Relaxed structures: C3H8ClNO4

Hydrostatic pressure was applied to C3H8ClNO4. The atoms and the lattice relaxed at each pressure.

C3H8ClNO4 (P21/c), relaxed in HSE06+D3 (VASP):
{"group": "P2_1/c", "cell": {"a": 8.025, "b": 8.086, "c": 9.671, "beta": 99.65}, "sites": [["C", "4e", 0.0796, 0.724, 0.3177], ["C", "4e", 0.1206, 0.6624, 0.7054], ["C", "4e", 0.152, 0.6567, 0.1975], ["Cl", "4e", 0.3492, 0.2455, 0.9708], ["H", "4e", 0.0185, 0.6123, 0.63], ["H", "4e", 0.0513, 0.1964, 0.1788], ["H", "4e", 0.0735, 0.583, 0.1194], ["H", "4e", 0.1612, 0.7279, 0.4186], ["H", "4e", 0.2284, 0.5811, 0.7316], ["H", "4e", 0.3356, 0.0228, 0.753], ["H", "4e", 0.3803, 0.6106, 0.1335], ["H", "4e", 0.3993, 0.6675, 0.3004], ["N", "4e", 0.3277, 0.5995, 0.2225], ["O", "4e", 0.2238, 0.1389, 0.4946], ["O", "4e", 0.3176, 0.0869, 0.0241], ["O", "4e", 0.3511, 0.234, 0.8224], ["O", "4e", 0.4864, 0.6961, 0.962]]}

C3H8ClNO4 (P21/c), relaxed in rVV10 (our DFT code):
{"group": "P2_1/c", "cell": {"a": 8.063, "b": 8.026, "c": 9.631, "beta": 99.92}, "sites": [["C", "4e", 0.0782, 0.7306, 0.3179], ["C", "4e", 0.1176, 0.6545, 0.7029], ["C", "4e", 0.149, 0.6618, 0.1956], ["Cl", "4e", 0.3486, 0.2462, 0.9684], ["H", "4e", 0.0142, 0.6038, 0.6272], ["H", "4e", 0.0527, 0.2028, 0.1777], ["H", "4e", 0.0699, 0.5862, 0.1173], ["H", "4e", 0.1615, 0.7353, 0.4195], ["H", "4e", 0.2258, 0.5719, 0.7284], ["H", "4e", 0.3346, 0.021, 0.7501], ["H", "4e", 0.3788, 0.6165, 0.1299], ["H", "4e", 0.3986, 0.6727, 0.3003], ["N", "4e", 0.3266, 0.6039, 0.2204], ["O", "4e", 0.2204, 0.1352, 0.4968], ["O", "4e", 0.3185, 0.0798, 0.0213], ["O", "4e", 0.3475, 0.2387, 0.8139], ["O", "4e", 0.4812, 0.6931, 0.9625]]}

C3H8ClNO4 (P21/c), relaxed in r2SCAN+D3(BJ) (our DFT code):
{"group": "P2_1/c", "cell": {"a": 8.03, "b": 8.029, "c": 9.56, "beta": 100.04}, "sites": [["C", "4e", 0.0794, 0.7251, 0.3184], ["C", "4e", 0.1186, 0.6611, 0.7032], ["C", "4e", 0.1496, 0.6564, 0.1961], ["Cl", "4e", 0.3511, 0.2479, 0.9686], ["H", "4e", 0.0153, 0.6109, 0.6273], ["H", "4e", 0.0513, 0.1976, 0.1773], ["H", "4e", 0.0707, 0.5812, 0.1177], ["H", "4e", 0.163, 0.7297, 0.4199], ["H", "4e", 0.227, 0.5797, 0.729], ["H", "4e", 0.3348, 0.0241, 0.7517], ["H", "4e", 0.3783, 0.6109, 0.1313], ["H", "4e", 0.3981, 0.6681, 0.3006], ["N", "4e", 0.3265, 0.5992, 0.2215], ["O", "4e", 0.2232, 0.1369, 0.4954], ["O", "4e", 0.3211, 0.084, 0.0198], ["O", "4e", 0.3523, 0.2411, 0.8164], ["O", "4e", 0.4827, 0.6923, 0.9609]]}

C3H8ClNO4 (P21/c), relaxed in r2SCAN+D3(BJ)-ATM (our DFT code):
{"group": "P2_1/c", "cell": {"a": 8.04, "b": 8.074, "c": 9.582, "beta": 100.01}, "sites": [["C", "4e", 0.0783, 0.7231, 0.3171], ["C", "4e", 0.1179, 0.6636, 0.7024], ["C", "4e", 0.1492, 0.6549, 0.1955], ["Cl", "4e", 0.3524, 0.2473, 0.9692], ["H", "4e", 0.0148, 0.6139, 0.6265], ["H", "4e", 0.0523, 0.1956, 0.179], ["H", "4e", 0.0709, 0.58, 0.1171], ["H", "4e", 0.1613, 0.7279, 0.4186], ["H", "4e", 0.2259, 0.5825, 0.7284], ["H", "4e", 0.3345, 0.0241, 0.752], ["H", "4e", 0.3782, 0.6099, 0.1316], ["H", "4e", 0.3971, 0.6673, 0.3003], ["N", "4e", 0.326, 0.5984, 0.2214], ["O", "4e", 0.2246, 0.1379, 0.4957], ["O", "4e", 0.3223, 0.0846, 0.0207], ["O", "4e", 0.3538, 0.24, 0.8173], ["O", "4e", 0.4817, 0.693, 0.9607]]}

C3H8ClNO4 (P21/c), relaxed in SCAN+rVV10 (VASP):
{"group": "P2_1/c", "cell": {"a": 7.98, "b": 7.889, "c": 9.46, "beta": 100.25}, "sites": [["C", "4e", 0.0748, 0.7299, 0.3166], ["C", "4e", 0.1136, 0.6565, 0.6985], ["C", "4e", 0.1449, 0.6575, 0.1939], ["Cl", "4e", 0.3528, 0.2476, 0.9685], ["H", "4e", 0.009, 0.6065, 0.6211], ["H", "4e", 0.0567, 0.2021, 0.1786], ["H", "4e", 0.0652, 0.5793, 0.1157], ["H", "4e", 0.1596, 0.7363, 0.4193], ["H", "4e", 0.223, 0.5735, 0.7233], ["H", "4e", 0.3328, 0.0251, 0.7504], ["H", "4e", 0.3749, 0.6127, 0.1283], ["H", "4e", 0.3953, 0.6714, 0.2998], ["N", "4e", 0.3232, 0.6006, 0.2197], ["O", "4e", 0.2238, 0.1372, 0.4958], ["O", "4e", 0.324, 0.0808, 0.0184], ["O", "4e", 0.3542, 0.2428, 0.8152], ["O", "4e", 0.4809, 0.691, 0.9598]]}

C3H8ClNO4 (P21/c), at 1 GPa, relaxed in HSE06+D3 (VASP):
{"group": "P2_1/c", "cell": {"a": 7.968, "b": 7.82, "c": 9.529, "beta": 100.13}, "sites": [["C", "4e", 0.0778, 0.7388, 0.318], ["C", "4e", 0.116, 0.6481, 0.7006], ["C", "4e", 0.1473, 0.6648, 0.1964], ["Cl", "4e", 0.3488, 0.247, 0.9679], ["H", "4e", 0.0117, 0.5979, 0.6239], ["H", "4e", 0.0534, 0.211, 0.1762], ["H", "4e", 0.0661, 0.5865, 0.1197], ["H", "4e", 0.1623, 0.7461, 0.4195], ["H", "4e", 0.225, 0.5641, 0.7244], ["H", "4e", 0.333, 0.0203, 0.7509], ["H", "4e", 0.3757, 0.6182, 0.1302], ["H", "4e", 0.3973, 0.6761, 0.3002], ["N", "4e", 0.3243, 0.6062, 0.2208], ["O", "4e", 0.2226, 0.1348, 0.4934], ["O", "4e", 0.3176, 0.0819, 0.0192], ["O", "4e", 0.3501, 0.2387, 0.8172], ["O", "4e", 0.4854, 0.6933, 0.9625]]}

C3H8ClNO4 (P21/c), at 1 GPa, relaxed in rVV10 (our DFT code):
{"group": "P2_1/c", "cell": {"a": 8.022, "b": 7.786, "c": 9.52, "beta": 100.53}, "sites": [["C", "4e", 0.0781, 0.7409, 0.3168], ["C", "4e", 0.1141, 0.6454, 0.6968], ["C", "4e", 0.1459, 0.6652, 0.1938], ["Cl", "4e", 0.3481, 0.2475, 0.9662], ["H", "4e", 0.0083, 0.5956, 0.6196], ["H", "4e", 0.0528, 0.2126, 0.1765], ["H", "4e", 0.0644, 0.5847, 0.1174], ["H", "4e", 0.1643, 0.7494, 0.4189], ["H", "4e", 0.2231, 0.5599, 0.7196], ["H", "4e", 0.3335, 0.0223, 0.7476], ["H", "4e", 0.3753, 0.6196, 0.1262], ["H", "4e", 0.398, 0.6772, 0.299], ["N", "4e", 0.3245, 0.6064, 0.2181], ["O", "4e", 0.2176, 0.1341, 0.4963], ["O", "4e", 0.3198, 0.0736, 0.015], ["O", "4e", 0.3473, 0.2459, 0.8099], ["O", "4e", 0.4815, 0.6895, 0.9609]]}

C3H8ClNO4 (P21/c), at 1 GPa, relaxed in r2SCAN+D3(BJ) (our DFT code):
{"group": "P2_1/c", "cell": {"a": 7.983, "b": 7.788, "c": 9.426, "beta": 100.6}, "sites": [["C", "4e", 0.078, 0.7352, 0.3177], ["C", "4e", 0.1139, 0.6515, 0.6976], ["C", "4e", 0.1453, 0.6603, 0.1943], ["Cl", "4e", 0.3508, 0.2493, 0.9664], ["H", "4e", 0.0082, 0.6019, 0.6202], ["H", "4e", 0.0527, 0.2071, 0.1757], ["H", "4e", 0.0641, 0.5805, 0.1173], ["H", "4e", 0.1645, 0.7432, 0.42], ["H", "4e", 0.2231, 0.5672, 0.7209], ["H", "4e", 0.3331, 0.0247, 0.7491], ["H", "4e", 0.3737, 0.6148, 0.1269], ["H", "4e", 0.3966, 0.6735, 0.2992], ["N", "4e", 0.3235, 0.6025, 0.2189], ["O", "4e", 0.221, 0.1344, 0.4942], ["O", "4e", 0.3218, 0.0787, 0.0147], ["O", "4e", 0.3526, 0.247, 0.8121], ["O", "4e", 0.4824, 0.6889, 0.9594]]}

C3H8ClNO4 (P21/c), at 1 GPa, relaxed in r2SCAN+D3(BJ)-ATM (our DFT code):
{"group": "P2_1/c", "cell": {"a": 7.98, "b": 7.823, "c": 9.453, "beta": 100.42}, "sites": [["C", "4e", 0.0771, 0.7345, 0.3179], ["C", "4e", 0.1139, 0.653, 0.6981], ["C", "4e", 0.1452, 0.6596, 0.1951], ["Cl", "4e", 0.3513, 0.2496, 0.9668], ["H", "4e", 0.0086, 0.6037, 0.6208], ["H", "4e", 0.0537, 0.2066, 0.1757], ["H", "4e", 0.0643, 0.58, 0.1184], ["H", "4e", 0.1632, 0.7427, 0.4199], ["H", "4e", 0.2231, 0.5691, 0.7214], ["H", "4e", 0.3326, 0.0248, 0.7504], ["H", "4e", 0.3741, 0.6137, 0.1285], ["H", "4e", 0.3961, 0.6725, 0.3001], ["N", "4e", 0.3233, 0.6017, 0.2201], ["O", "4e", 0.2219, 0.1339, 0.4946], ["O", "4e", 0.3218, 0.0801, 0.0155], ["O", "4e", 0.353, 0.2465, 0.8129], ["O", "4e", 0.4817, 0.6892, 0.9599]]}

C3H8ClNO4 (P21/c), at 1 GPa, relaxed in SCAN+rVV10 (VASP):
{"group": "P2_1/c", "cell": {"a": 7.915, "b": 7.708, "c": 9.349, "beta": 100.53}, "sites": [["C", "4e", 0.0755, 0.7389, 0.3198], ["C", "4e", 0.1117, 0.6484, 0.6974], ["C", "4e", 0.143, 0.6613, 0.1956], ["Cl", "4e", 0.3511, 0.2498, 0.4667], ["H", "4e", 0.005, 0.5988, 0.6189], ["H", "4e", 0.0564, 0.2108, 0.1732], ["H", "4e", 0.0609, 0.5796, 0.1189], ["H", "4e", 0.1631, 0.748, 0.4228], ["H", "4e", 0.2223, 0.5634, 0.7199], ["H", "4e", 0.3327, 0.0255, 0.7509], ["H", "4e", 0.373, 0.6151, 0.1271], ["H", "4e", 0.3965, 0.6754, 0.301], ["N", "4e", 0.3226, 0.6031, 0.2202], ["O", "4e", 0.2207, 0.1333, 0.4948], ["O", "4e", 0.3225, 0.0785, 0.0151], ["O", "4e", 0.3529, 0.2479, 0.8118], ["O", "4e", 0.4815, 0.6873, 0.9591]]}

C3H8ClNO4 (P21/c), at 2 GPa, relaxed in HSE06+D3 (VASP):
{"group": "P2_1/c", "cell": {"a": 7.91, "b": 7.678, "c": 9.417, "beta": 100.39}, "sites": [["C", "4e", 0.0762, 0.7427, 0.3182], ["C", "4e", 0.113, 0.6439, 0.6979], ["C", "4e", 0.1448, 0.6656, 0.1955], ["Cl", "4e", 0.3492, 0.248, 0.967], ["H", "4e", 0.0072, 0.5938, 0.6202], ["H", "4e", 0.0556, 0.2145, 0.1751], ["H", "4e", 0.0623, 0.5847, 0.1191], ["H", "4e", 0.1624, 0.7484, 0.9206], ["H", "4e", 0.223, 0.5584, 0.7207], ["H", "4e", 0.3328, 0.0218, 0.7499], ["H", "4e", 0.374, 0.6195, 0.1277], ["H", "4e", 0.3969, 0.6785, 0.2999], ["N", "4e", 0.3232, 0.607, 0.2196], ["O", "4e", 0.221, 0.1339, 0.4941], ["O", "4e", 0.3194, 0.0783, 0.0165], ["O", "4e", 0.3504, 0.243, 0.8145], ["O", "4e", 0.4842, 0.6907, 0.9614]]}

C3H8ClNO4 (P21/c), at 2 GPa, relaxed in rVV10 (our DFT code):
{"group": "P2_1/c", "cell": {"a": 7.996, "b": 7.62, "c": 9.42, "beta": 100.97}, "sites": [["C", "4e", 0.0778, 0.7474, 0.3162], ["C", "4e", 0.111, 0.639, 0.6928], ["C", "4e", 0.1435, 0.6677, 0.1922], ["Cl", "4e", 0.3482, 0.2475, 0.9645], ["H", "4e", 0.0034, 0.5897, 0.6146], ["H", "4e", 0.0529, 0.2184, 0.1755], ["H", "4e", 0.0607, 0.5838, 0.1167], ["H", "4e", 0.166, 0.7416, 0.9187], ["H", "4e", 0.2203, 0.5514, 0.714], ["H", "4e", 0.3332, 0.0226, 0.7449], ["H", "4e", 0.3724, 0.6231, 0.1226], ["H", "4e", 0.3974, 0.681, 0.2978], ["N", "4e", 0.323, 0.6089, 0.2158], ["O", "4e", 0.2158, 0.1344, 0.4957], ["O", "4e", 0.3215, 0.0683, 0.0109], ["O", "4e", 0.3478, 0.2499, 0.8068], ["O", "4e", 0.4815, 0.6874, 0.9596]]}

C3H8ClNO4 (P21/c), at 2 GPa, relaxed in r2SCAN+D3(BJ) (our DFT code):
{"group": "P2_1/c", "cell": {"a": 7.944, "b": 7.629, "c": 9.321, "beta": 101.0}, "sites": [["C", "4e", 0.077, 0.7407, 0.3171], ["C", "4e", 0.1106, 0.6462, 0.6936], ["C", "4e", 0.1429, 0.662, 0.1927], ["Cl", "4e", 0.3509, 0.2497, 0.9653], ["H", "4e", 0.0032, 0.597, 0.6152], ["H", "4e", 0.0538, 0.2119, 0.1751], ["H", "4e", 0.0604, 0.5789, 0.1165], ["H", "4e", 0.1654, 0.749, 0.9201], ["H", "4e", 0.2204, 0.5598, 0.7157], ["H", "4e", 0.333, 0.0255, 0.747], ["H", "4e", 0.3713, 0.6175, 0.1238], ["H", "4e", 0.396, 0.6769, 0.2984], ["N", "4e", 0.3221, 0.6044, 0.217], ["O", "4e", 0.2191, 0.1342, 0.494], ["O", "4e", 0.3235, 0.0742, 0.0117], ["O", "4e", 0.3527, 0.2493, 0.3093], ["O", "4e", 0.4821, 0.6865, 0.958]]}

C3H8ClNO4 (P21/c), at 2 GPa, relaxed in r2SCAN+D3(BJ)-ATM (our DFT code):
{"group": "P2_1/c", "cell": {"a": 7.94, "b": 7.664, "c": 9.341, "beta": 100.84}, "sites": [["C", "4e", 0.0773, 0.7394, 0.3179], ["C", "4e", 0.1116, 0.6478, 0.6949], ["C", "4e", 0.1435, 0.6611, 0.1937], ["Cl", "4e", 0.3506, 0.2499, 0.9653], ["H", "4e", 0.0045, 0.5985, 0.6168], ["H", "4e", 0.0536, 0.2109, 0.1744], ["H", "4e", 0.0611, 0.5787, 0.1175], ["H", "4e", 0.1655, 0.7492, 0.4206], ["H", "4e", 0.2215, 0.5621, 0.717], ["H", "4e", 0.3331, 0.026, 0.7477], ["H", "4e", 0.3722, 0.6164, 0.1249], ["H", "4e", 0.3965, 0.6752, 0.2991], ["N", "4e", 0.3227, 0.6033, 0.2179], ["O", "4e", 0.2192, 0.1339, 0.4941], ["O", "4e", 0.3225, 0.0755, 0.0118], ["O", "4e", 0.3526, 0.2495, 0.3097], ["O", "4e", 0.4822, 0.6871, 0.9585]]}

C3H8ClNO4 (P21/c), at 3 GPa, relaxed in HSE06+D3 (VASP):
{"group": "P2_1/c", "cell": {"a": 7.889, "b": 7.539, "c": 9.319, "beta": 100.77}, "sites": [["C", "4e", 0.0762, 0.7479, 0.317], ["C", "4e", 0.1105, 0.639, 0.6936], ["C", "4e", 0.1432, 0.6673, 0.1933], ["Cl", "4e", 0.3491, 0.2473, 0.9658], ["H", "4e", 0.0032, 0.5895, 0.6149], ["H", "4e", 0.0553, 0.2188, 0.175], ["H", "4e", 0.0598, 0.5834, 0.1178], ["H", "4e", 0.1641, 0.7408, 0.92], ["H", "4e", 0.2207, 0.5516, 0.7151], ["H", "4e", 0.3332, 0.0222, 0.7469], ["H", "4e", 0.3722, 0.6229, 0.124], ["H", "4e", 0.3966, 0.6815, 0.2986], ["N", "4e", 0.3223, 0.609, 0.2171], ["O", "4e", 0.2194, 0.1349, 0.4937], ["O", "4e", 0.3209, 0.0732, 0.0133], ["O", "4e", 0.3507, 0.2457, 0.8119], ["O", "4e", 0.4844, 0.6896, 0.96]]}

C3H8ClNO4 (P21/c), at 3 GPa, relaxed in rVV10 (our DFT code):
{"group": "P2_1/c", "cell": {"a": 7.976, "b": 7.49, "c": 9.334, "beta": 101.33}, "sites": [["C", "4e", 0.0777, 0.748, 0.8154], ["C", "4e", 0.1082, 0.6345, 0.6892], ["C", "4e", 0.1418, 0.6692, 0.1905], ["Cl", "4e", 0.3483, 0.247, 0.9636], ["H", "4e", 0.0008, 0.0857, 0.8896], ["H", "4e", 0.0527, 0.2221, 0.1749], ["H", "4e", 0.0581, 0.5825, 0.1157], ["H", "4e", 0.1676, 0.7351, 0.9184], ["H", "4e", 0.2177, 0.5451, 0.7092], ["H", "4e", 0.3336, 0.0228, 0.7424], ["H", "4e", 0.3701, 0.6261, 0.1189], ["H", "4e", 0.3971, 0.6845, 0.2961], ["N", "4e", 0.322, 0.611, 0.2133], ["O", "4e", 0.2143, 0.1352, 0.4951], ["O", "4e", 0.323, 0.0637, 0.0082], ["O", "4e", 0.3483, 0.2476, 0.3047], ["O", "4e", 0.4817, 0.686, 0.9581]]}

C3H8ClNO4 (P21/c), at 3 GPa, relaxed in r2SCAN+D3(BJ) (our DFT code):
{"group": "P2_1/c", "cell": {"a": 7.922, "b": 7.498, "c": 9.231, "beta": 101.39}, "sites": [["C", "4e", 0.0768, 0.745, 0.3162], ["C", "4e", 0.108, 0.6417, 0.69], ["C", "4e", 0.1412, 0.6634, 0.1908], ["Cl", "4e", 0.3507, 0.2493, 0.964], ["H", "4e", 0.0008, 0.0929, 0.8893], ["H", "4e", 0.0538, 0.2155, 0.1749], ["H", "4e", 0.058, 0.5775, 0.1151], ["H", "4e", 0.1667, 0.7429, 0.9198], ["H", "4e", 0.218, 0.5536, 0.711], ["H", "4e", 0.3335, 0.0257, 0.7444], ["H", "4e", 0.3694, 0.6207, 0.1202], ["H", "4e", 0.3958, 0.6801, 0.297], ["N", "4e", 0.3213, 0.6064, 0.2146], ["O", "4e", 0.2175, 0.1347, 0.493], ["O", "4e", 0.3246, 0.0699, 0.0088], ["O", "4e", 0.353, 0.2468, 0.3068], ["O", "4e", 0.4823, 0.6851, 0.9567]]}

C3H8ClNO4 (P21/c), at 3 GPa, relaxed in r2SCAN+D3(BJ)-ATM (our DFT code):
{"group": "P2_1/c", "cell": {"a": 7.909, "b": 7.533, "c": 9.252, "beta": 101.14}, "sites": [["C", "4e", 0.0769, 0.7441, 0.3179], ["C", "4e", 0.1088, 0.6431, 0.6921], ["C", "4e", 0.1416, 0.6628, 0.1927], ["Cl", "4e", 0.3505, 0.25, 0.4643], ["H", "4e", 0.0003, 0.5942, 0.6132], ["H", "4e", 0.0541, 0.2149, 0.1731], ["H", "4e", 0.0583, 0.5777, 0.1172], ["H", "4e", 0.1666, 0.7441, 0.9211], ["H", "4e", 0.219, 0.5556, 0.713], ["H", "4e", "1/3", 0.0262, 0.7459], ["H", "4e", 0.3703, 0.6195, 0.1221], ["H", "4e", 0.3961, 0.6785, 0.2984], ["N", "4e", 0.3217, 0.6053, 0.2163], ["O", "4e", 0.2178, 0.1335, 0.4937], ["O", "4e", 0.3235, 0.0718, 0.0096], ["O", "4e", 0.3525, 0.2469, 0.3074], ["O", "4e", 0.482, 0.6854, 0.9575]]}

C3H8ClNO4 (P21/c), at 3 GPa, relaxed in SCAN+rVV10 (VASP):
{"group": "P2_1/c", "cell": {"a": 7.906, "b": 7.42, "c": 9.16, "beta": 101.62}, "sites": [["C", "4e", 0.0753, 0.7474, 0.3163], ["C", "4e", 0.1047, 0.6384, 0.6882], ["C", "4e", 0.139, 0.6647, 0.1896], ["Cl", "4e", 0.3515, 0.2488, 0.9636], ["H", "4e", 0.0056, 0.0899, 0.8916], ["H", "4e", 0.0554, 0.2171, 0.174], ["H", "4e", 0.0558, 0.5767, 0.1139], ["H", "4e", 0.1665, 0.7397, 0.9206], ["H", "4e", 0.2149, 0.5489, 0.7085], ["H", "4e", 0.3339, 0.0246, 0.7434], ["H", "4e", 0.3674, 0.6241, 0.1177], ["H", "4e", 0.3948, 0.6843, 0.2964], ["N", "4e", 0.3201, 0.609, 0.2133], ["O", "4e", 0.2186, 0.1347, 0.4922], ["O", "4e", 0.3261, 0.0684, 0.0088], ["O", "4e", 0.3536, 0.2476, 0.3058], ["O", "4e", 0.4816, 0.6846, 0.9566]]}

C3H8ClNO4 (P21/c), at 4 GPa, relaxed in HSE06+D3 (VASP):
{"group": "P2_1/c", "cell": {"a": 7.877, "b": 7.415, "c": 9.241, "beta": 101.14}, "sites": [["C", "4e", 0.0756, 0.7469, 0.8159], ["C", "4e", 0.1074, 0.6339, 0.69], ["C", "4e", 0.1412, 0.6696, 0.1916], ["Cl", "4e", 0.35, 0.2471, 0.9648], ["H", "4e", 0.0013, 0.085, 0.8895], ["H", "4e", 0.0556, 0.2233, 0.1748], ["H", "4e", 0.0571, 0.5828, 0.1167], ["H", "4e", 0.1649, 0.7337, 0.9193], ["H", "4e", 0.2176, 0.5446, 0.7102], ["H", "4e", 0.333, 0.0215, 0.7449], ["H", "4e", 0.3699, 0.6265, 0.1212], ["H", "4e", 0.3954, 0.6858, 0.2975], ["N", "4e", 0.3209, 0.6119, 0.2151], ["O", "4e", 0.2191, 0.1353, 0.4934], ["O", "4e", 0.3233, 0.0691, 0.011], ["O", "4e", 0.3513, 0.248, 0.8096], ["O", "4e", 0.4836, 0.688, 0.9592]]}

C3H8ClNO4 (P21/c), at 4 GPa, relaxed in rVV10 (our DFT code):
{"group": "P2_1/c", "cell": {"a": 7.958, "b": 7.385, "c": 9.258, "beta": 101.63}, "sites": [["C", "4e", 0.0779, 0.7455, 0.8147], ["C", "4e", 0.1062, 0.6317, 0.6863], ["C", "4e", 0.1409, 0.6695, 0.1889], ["Cl", "4e", 0.3481, 0.2463, 0.9632], ["H", "4e", 0.0042, 0.0834, 0.8931], ["H", "4e", 0.0522, 0.2238, 0.1745], ["H", "4e", 0.0567, 0.5803, 0.1147], ["H", "4e", 0.1692, 0.7309, 0.9181], ["H", "4e", 0.2157, 0.5408, 0.7055], ["H", "4e", 0.3348, 0.0234, 0.7403], ["H", "4e", 0.3686, 0.628, 0.1156], ["H", "4e", 0.3974, 0.6871, 0.2943], ["N", "4e", 0.3217, 0.6122, 0.2111], ["O", "4e", 0.2124, 0.1372, 0.4951], ["O", "4e", 0.3247, 0.0594, 0.0063], ["O", "4e", 0.3485, 0.2453, 0.3033], ["O", "4e", 0.4824, 0.6844, 0.9561]]}

C3H8ClNO4 (P21/c), at 4 GPa, relaxed in r2SCAN+D3(BJ) (our DFT code):
{"group": "P2_1/c", "cell": {"a": 7.909, "b": 7.382, "c": 9.155, "beta": 101.73}, "sites": [["C", "4e", 0.0762, 0.7494, 0.3153], ["C", "4e", 0.1048, 0.6377, 0.6863], ["C", "4e", 0.1394, 0.6647, 0.1893], ["Cl", "4e", 0.3511, 0.2491, 0.963], ["H", "4e", 0.0055, 0.0897, 0.8936], ["H", "4e", 0.0541, 0.219, 0.1745], ["H", "4e", 0.0556, 0.5758, 0.1145], ["H", "4e", 0.1675, 0.7362, 0.9192], ["H", "4e", 0.2146, 0.5478, 0.706], ["H", "4e", 0.3338, 0.0255, 0.7422], ["H", "4e", 0.3671, 0.6242, 0.1173], ["H", "4e", 0.3949, 0.6837, 0.296], ["N", "4e", 0.3201, 0.6087, 0.2127], ["O", "4e", 0.2168, 0.1348, 0.4922], ["O", "4e", 0.326, 0.0661, 0.0067], ["O", "4e", 0.3536, 0.2448, 0.3047], ["O", "4e", 0.482, 0.6837, 0.9556]]}

C3H8ClNO4 (P21/c), at 4 GPa, relaxed in r2SCAN+D3(BJ)-ATM (our DFT code):
{"group": "P2_1/c", "cell": {"a": 7.902, "b": 7.415, "c": 9.17, "beta": 101.6}, "sites": [["C", "4e", 0.0766, 0.7477, 0.3163], ["C", "4e", 0.1059, 0.6392, 0.6881], ["C", "4e", 0.1401, 0.664, 0.1903], ["Cl", "4e", 0.3507, 0.2493, 0.9634], ["H", "4e", 0.004, 0.0909, 0.8916], ["H", "4e", 0.054, 0.2175, 0.1738], ["H", "4e", 0.0563, 0.5761, 0.1152], ["H", "4e", 0.1676, 0.7387, 0.9202], ["H", "4e", 0.216, 0.5499, 0.7081], ["H", "4e", 0.3342, 0.0259, 0.7432], ["H", "4e", 0.3681, 0.6229, 0.1183], ["H", "4e", 0.3956, 0.6824, 0.2965], ["N", "4e", 0.3208, 0.6077, 0.2136], ["O", "4e", 0.2166, 0.1347, 0.4926], ["O", "4e", 0.3253, 0.0673, 0.0075], ["O", "4e", 0.3531, 0.2453, 0.3052], ["O", "4e", 0.4821, 0.684, 0.956]]}

C3H8ClNO4 (P21/c), at 4 GPa, relaxed in SCAN+rVV10 (VASP):
{"group": "P2_1/c", "cell": {"a": 7.88, "b": 7.336, "c": 9.082, "beta": 101.89}, "sites": [["C", "4e", 0.0763, 0.7486, 0.3169], ["C", "4e", 0.1035, 0.637, 0.6867], ["C", "4e", 0.1386, 0.6642, 0.1891], ["Cl", "4e", 0.3509, 0.2488, 0.9626], ["H", "4e", 0.0081, 0.0886, 0.8934], ["H", "4e", 0.0544, 0.2179, 0.1723], ["H", "4e", 0.0546, 0.5742, 0.1137], ["H", "4e", 0.1689, 0.7373, 0.9216], ["H", "4e", 0.214, 0.5464, 0.7061], ["H", "4e", 0.3357, 0.0257, 0.7415], ["H", "4e", 0.3665, 0.6259, 0.1151], ["H", "4e", 0.3956, 0.6857, 0.2958], ["N", "4e", 0.3204, 0.6095, 0.2118], ["O", "4e", 0.2168, 0.135, 0.4916], ["O", "4e", 0.3265, 0.0656, 0.0068], ["O", "4e", 0.3531, 0.2455, 0.3037], ["O", "4e", 0.482, 0.6834, 0.9557]]}
